Crystal record: Au2CdPbS4 (Pmn21)

Au2CdPbS4 was derived from Ag2CdGeS4 (Pmn21) by replacing Ag by Au, then replacing Ge by Pb.

Method
The geometry is from r2SCAN (VASP, 500 eV cutoff) under symmetry constraints. Single-point runs followed with the hybrid HSE06 (VASP). Values from PBEsol (VASP) follow a separate relaxation.

Computing times, on virtual CPUs of a shared Intel Xeon server
Method | k-points | One run
r2SCAN (VASP) | 3×4×4 | not given
r2SCAN (GPAW) | 3×4×4 | 24 min on 8 CPUs
PBEsol (VASP) | 3×4×4 | not given
SCAN (VASP) | 3×4×4 | not given
TPSSh (VASP) | 2×2×2 | not given
HSE06 (VASP) | 2×2×2 | not given
One run is the wall time to compute the 16-atom cell from scratch, at fixed geometry with those k-points, plus any analysis of its bands, orbitals and charges, which differs between methods.

Spin-orbit coupling is left out of the properties listed below, though the crystal holds Pb. The formation energy's elemental references include the S8 molecule.

Properties
Property | Method and value
Band gap (eV) | r2SCAN gives 0.31, HSE06 gives 0.58, PBEsol gives 0.22
Formation energy (eV/atom) | r2SCAN gives −0.245, PBEsol gives −0.154
Volume per atom (Å³) | r2SCAN gives 25.11, PBEsol gives 23.99
Harmonic-mean electron mass (m_e) | r2SCAN gives 0.576

In r2SCAN the gap is indirect; the valence edge is mainly S p; the conduction edge is mainly S p and Au d. The machine-learned potential PET-OMat-S disagrees on the volume per atom, giving 26.93 Å³.

Stability
At 0 K, the machine-learned potential PET-OMat-S finds almost no stiffness against one strain.

Structure
The crystal is orthorhombic (Pmn21). Its primitive cell in extended XYZ format, in Å:
16
Lattice="0 0 7.3296 7.2901 0 0 0 7.5199 0" pbc="T T T"
S 4.466 1.402 0
S 2.824 5.162 3.665
S 2.4 4.294 0
S 4.89 0.535 3.665
S 0.892 1.42 1.901
S 6.398 5.18 1.764
S 0.892 1.42 5.428
S 6.398 5.18 5.566
Pb 2.023 7.487 0
Pb 5.268 3.727 3.665
Au 5.384 7.258 1.385
Au 1.906 3.498 2.28
Au 5.384 7.258 5.945
Au 1.906 3.498 5.05
Cd 4.936 4.094 0
Cd 2.354 0.334 3.665